Relaxed structures: Pt3Zn2

Films of Pt3Zn2 were cut with (0001) or (10-11) faces. Each has the bulk's composition, and bare surfaces. Indices refer to the conventional cell of the ordered crystal (R-3m). On the cubic axes of the simpler crystal in which Zn and Pt aren't told apart, (0001) is of the type {111} and (10-11) is of the type {733}. The in-plane lattice was held at the bulk's, and all atoms relaxed.

The (0001) surface of Pt3Zn2 (R-3m), 10.6 Å film, relaxed in r2SCAN:
5
Lattice="2.8292 0 0 -1.4146 2.4502 0 0 0 21.2299" pbc="T T F"
Pt 0 0 6.568
Zn 1.415 0.817 8.544
Pt 0 1.633 10.615
Zn 0 0 12.686
Pt 1.415 0.817 14.662

The (0001) surface of Pt3Zn2 (R-3m), 10.6 Å film, relaxed in PBEsol:
5
Lattice="2.8023 0 0 -1.4011 2.4269 0 0 0 21.2299" pbc="T T F"
Pt 0 0 6.536
Zn 1.401 0.809 8.531
Pt 0 1.618 10.615
Zn 0 0 12.699
Pt 1.401 0.809 14.694
